Monoclinic Ti3RhCo4Ir4 from first principles

This crystal was modelled from Ti3RhCo8 (P2/m; itself made from TiCo3 by substitution) by replacing 50% of the Co by Ir in an ordered pattern.

Method
r2SCAN: meta-GGA DFT (our DFT code), gave the structure
PBEsol: plane-wave DFT (our DFT code), relaxed for itself
PBEsol+SOC: plane-wave DFT (VASP), at the r2SCAN geometry

Computing times, on virtual CPUs of a shared AMD EPYC server
Method | k-points | One run
r2SCAN (our DFT code) | 6×8×4 | 2.6 min on 2 CPUs
PBEsol (our DFT code) | 6×8×4 | 2.3 min on 2 CPUs
PBEsol+SOC (VASP) | 6×8×4 | not given
mBEEF (VASP) | 6×8×4 | not given
r2SCAN+rVV10 (our DFT code) | 6×8×4 | 77 s on 2 CPUs
HSE06 (our DFT code) | 6×8×4 | 2.2 min on 16 CPUs
HSE12s (our DFT code) | 6×8×4 | 2.5 min on 16 CPUs
One run is the wall time to compute the 12-atom cell from scratch, at fixed geometry with those k-points, plus any analysis of its bands, orbitals and charges, which differs between methods.

r2SCAN tends to overstate a metal's moments. The spins were started parallel, and another order may lie lower.

Structure
The crystal is monoclinic (P2/m). Its primitive cell in extended XYZ format, in Å:
12
Lattice="5.3049 0 0.034 0 3.77 0 -2.6011 0 8.0049" pbc="T T T"
Ti 0 0 0
Ti -0.012 0 5.323
Ti 2.715 0 2.716
Ir 2.563 0 5.373
Ir -1.298 1.885 6.718
Ir 0.141 0 2.666
Ir 4.002 1.885 1.321
Co 1.3 1.885 6.73
Co 1.352 1.885 4.019
Co 2.652 0 0.017
Co 1.404 1.885 1.309
Rh -1.301 1.885 4.002

Properties
Property | Method and value
Formation energy (eV/atom) | r2SCAN gives −0.516, PBEsol gives −0.530
Spin moment per atom (μB) | r2SCAN gives 0.58, PBEsol gives 0.02, PBEsol+SOC gives 0.14
Volume per atom (Å³) | r2SCAN gives 13.37, PBEsol gives 12.75
Bulk modulus (GPa) | r2SCAN gives 218, PBEsol gives 278

It has no band gap in r2SCAN, and the states at the Fermi level are mainly Co d and Ir d.

Stability
At 0 K, PBEsol finds no imaginary vibration at the zone centre. Its r2SCAN energy of mixing from Ti3RhCo8 and Ti3RhIr8 in the P2/m structure is −5 meV/atom.